Relaxed structures: Ba2LaTaO6

In Ba2LaTaO6, one Ta atom in 4 was replaced by Li, Sr or Pt. All runs used one cell of 40 atoms, in which the atoms and the lattice relaxed.

Li substituting for Ta in Ba2LaTaO6 (R-3), 1 in 4, spin-polarized, relaxed in r2SCAN:
{"group": "R-3", "cell": {"a": 12.334, "c": 14.757}, "sites": [["Ba", "6c", 0, 0, 0.2575], ["Ba", "18f", 0.0063, 0.5026, 0.2511], ["La", "3a", 0, 0, 0], ["La", "9e", 0, 0.5, 0], ["Li", "3b", 0, 0, 0.5], ["O", "18f", 0.0155, 0.2269, 0.7583], ["O", "18f", 0.022, 0.731, 0.7518], ["O", "18f", 0.057, 0.8731, 0.9104], ["O", "18f", 0.0609, 0.1657, 0.4194], ["Ta", "9d", 0, 0.5, 0.5]]}

Li substituting for Ta in Ba2LaTaO6 (R-3), 1 in 4, spin-polarized, relaxed in PBEsol:
{"group": "R-3", "cell": {"a": 12.247, "c": 14.595}, "sites": [["Ba", "6c", 0, 0, 0.2601], ["Ba", "18f", 0.0067, 0.5033, 0.2512], ["La", "3a", 0, 0, 0], ["La", "9e", 0, 0.5, 0], ["Li", "3b", 0, 0, 0.5], ["O", "18f", 0.0163, 0.2247, 0.7565], ["O", "18f", 0.0206, 0.7274, 0.7521], ["O", "18f", 0.0554, 0.8716, 0.9113], ["O", "18f", 0.0574, 0.1653, 0.4194], ["Ta", "9d", 0, 0.5, 0.5]]}

Li substituting for Ta in Ba2LaTaO6 (R-3), 1 in 4, spin-polarized, relaxed in r2SCAN+D3(BJ)-ATM:
{"group": "R-3", "cell": {"a": 12.299, "c": 14.717}, "sites": [["Ba", "6c", 0, 0, 0.2568], ["Ba", "18f", 0.0072, 0.5028, 0.251], ["La", "3a", 0, 0, 0], ["La", "9e", 0, 0.5, 0], ["Li", "3b", 0, 0, 0.5], ["O", "18f", 0.0144, 0.2265, 0.7592], ["O", "18f", 0.023, 0.7317, 0.7504], ["O", "18f", 0.0556, 0.8721, 0.9101], ["O", "18f", 0.0621, 0.1653, 0.4198], ["Ta", "9d", 0, 0.5, 0.5]]}

Sr substituting for Ta in Ba2LaTaO6 (R-3), 1 in 4, spin-polarized, relaxed in r2SCAN:
{"group": "R-3", "cell": {"a": 12.42, "c": 15.023}, "sites": [["Ba", "6c", 0, 0, 0.2511], ["Ba", "18f", 0.0152, 0.5101, 0.7481], ["La", "3a", 0, 0, 0], ["La", "9e", 0, 0.5, 0], ["O", "18f", 0.0047, 0.7221, 0.7718], ["O", "18f", 0.0294, 0.2328, 0.7466], ["O", "18f", 0.0356, 0.1708, 0.4093], ["O", "18f", 0.0796, 0.8963, 0.9125], ["Sr", "3b", 0, 0, 0.5], ["Ta", "9d", 0, 0.5, 0.5]]}

Sr substituting for Ta in Ba2LaTaO6 (R-3), 1 in 4, spin-polarized, relaxed in PBEsol:
{"group": "R-3", "cell": {"a": 12.338, "c": 14.892}, "sites": [["Ba", "6c", 0, 0, 0.2545], ["Ba", "18f", 0.0145, 0.5089, 0.7476], ["La", "3a", 0, 0, 0], ["La", "9e", 0, 0.5, 0], ["O", "18f", 0.004, 0.7191, 0.772], ["O", "18f", 0.0294, 0.2308, 0.7459], ["O", "18f", 0.0322, 0.1685, 0.4075], ["O", "18f", 0.0775, 0.8937, 0.9135], ["Sr", "3b", 0, 0, 0.5], ["Ta", "9d", 0, 0.5, 0.5]]}

Sr substituting for Ta in Ba2LaTaO6 (R-3), 1 in 4, spin-polarized, relaxed in r2SCAN+D3(BJ)-ATM:
{"group": "R-3", "cell": {"a": 12.394, "c": 14.972}, "sites": [["Ba", "6c", 0, 0, 0.2512], ["Ba", "18f", 0.0151, 0.51, 0.7482], ["La", "3a", 0, 0, 0], ["La", "9e", 0, 0.5, 0], ["O", "18f", 0.0047, 0.7218, 0.7717], ["O", "18f", 0.0293, 0.2325, 0.7464], ["O", "18f", 0.0355, 0.1709, 0.4096], ["O", "18f", 0.0792, 0.896, 0.9125], ["Sr", "3b", 0, 0, 0.5], ["Ta", "9d", 0, 0.5, 0.5]]}

Pt substituting for Ta in Ba2LaTaO6 (R-3), 1 in 4, spin-polarized, relaxed in r2SCAN:
{"group": "R-3", "cell": {"a": 12.263, "c": 14.812}, "sites": [["Ba", "6c", 0, 0, 0.2505], ["Ba", "18f", 0.0059, 0.5012, 0.2519], ["La", "3a", 0, 0, 0], ["La", "9e", 0, 0.5, 0], ["O", "18f", 0.0105, 0.2274, 0.7619], ["O", "18f", 0.024, 0.7348, 0.7482], ["O", "18f", 0.0546, 0.872, 0.9092], ["O", "18f", 0.0608, 0.1525, 0.4236], ["Pt", "3b", 0, 0, 0.5], ["Ta", "9d", 0, 0.5, 0.5]]}

Pt substituting for Ta in Ba2LaTaO6 (R-3), 1 in 4, spin-polarized, relaxed in PBEsol:
{"group": "R-3", "cell": {"a": 12.188, "c": 14.668}, "sites": [["Ba", "6c", 0, 0, 0.2506], ["Ba", "18f", 0.0065, 0.501, 0.2526], ["La", "3a", 0, 0, 0], ["La", "9e", 0, 0.5, 0], ["O", "18f", 0.0098, 0.2246, 0.7619], ["O", "18f", 0.025, 0.733, 0.7465], ["O", "18f", 0.0513, 0.8691, 0.9096], ["O", "18f", 0.06, 0.1528, 0.4231], ["Pt", "3b", 0, 0, 0.5], ["Ta", "9d", 0, 0.5, 0.5]]}

Pt substituting for Ta in Ba2LaTaO6 (R-3), 1 in 4, spin-polarized, relaxed in r2SCAN+D3(BJ)-ATM:
{"group": "R-3", "cell": {"a": 12.239, "c": 14.772}, "sites": [["Ba", "6c", 0, 0, 0.2505], ["Ba", "18f", 0.0061, 0.5012, 0.2519], ["La", "3a", 0, 0, 0], ["La", "9e", 0, 0.5, 0], ["O", "18f", 0.0103, 0.227, 0.762], ["O", "18f", 0.0242, 0.7346, 0.7479], ["O", "18f", 0.0541, 0.8715, 0.9093], ["O", "18f", 0.0608, 0.1526, 0.4236], ["Pt", "3b", 0, 0, 0.5], ["Ta", "9d", 0, 0.5, 0.5]]}
